Monoclinic CdSbS2Cl from first principles

The starting structure is a calculated one from the Alexandria database (agm002181471).

How was it computed?
We optimised the atoms and lattice with plane-wave HSE06, keeping the symmetry. For comparison we relaxed it with r2SCAN and the machine-learned potential MACE-MPA-0.

Computing times, on virtual CPUs of a shared AMD EPYC server
Method | k-points | One run
HSE06 | 4×4×2 | 63 s on 2 CPUs
r2SCAN | 7×7×3 | 1.7 min on 1 CPU
r2SCAN+D3(BJ)-ATM | 7×7×3 | 62 s on 1 CPU
HSE12 | 4×4×2 | 96 s on 2 CPUs
MACE-MPA-0 | n/a | under 1 s on 1 CPU
One run is the wall time to compute the 10-atom cell from scratch, at fixed geometry with those k-points, plus any analysis of its bands, orbitals and charges, which differs between methods. Semilocal runs correct the energies, forces and stresses of HSE06 and HSE12 for a coarse k-mesh, and a single run's time leaves them out.

Spin-orbit coupling is left out of the properties listed below, though the crystal holds Sb. The formation energy's elemental references include the S8 molecule. The HSE06 k-mesh is coarse, which can put its gap about 0.05 eV off.

Where are the atoms?
data_CdSbS2Cl
_symmetry_space_group_name_H-M 'C2/m'
_symmetry_Int_Tables_number 12
_cell_length_a 13.024
_cell_length_b 3.876
_cell_length_c 9.776
_cell_angle_alpha 90
_cell_angle_beta 90.02
_cell_angle_gamma 90
loop_
_atom_site_label
_atom_site_fract_x
_atom_site_fract_y
_atom_site_fract_z
S1 0.0884 0 0.2577
S2 0.3552 0 0.4534
Cl1 0.3769 0 0.0763
Cd1 0 0 0
Cd2 0 0 0.5
Sb1 0.2855 0 0.6875

What does the calculation predict?
Property | HSE06 | r2SCAN | MACE-MPA-0
Band gap (eV) | 2.34 | 1.92 | n/a
Formation energy (eV/atom) | −0.658 | −0.748 | −0.629
Volume per atom (Å³) | 24.68 | 24.28 | 25.39
Bulk modulus (GPa) | 26 | 33 | 24
Harmonic-mean electron mass (m_e) | n/a | 0.393 | n/a
Harmonic-mean hole mass (m_e) | n/a | 1.09 | n/a

In HSE06 the gap is nearly direct.

What has been measured?
A sample of this composition has been made, with a cell that fits Pnma (Wang et al., 2006).

What is known of its stability?
At 0 K, PBEsol in a DFT program finds no imaginary vibration at the zone centre.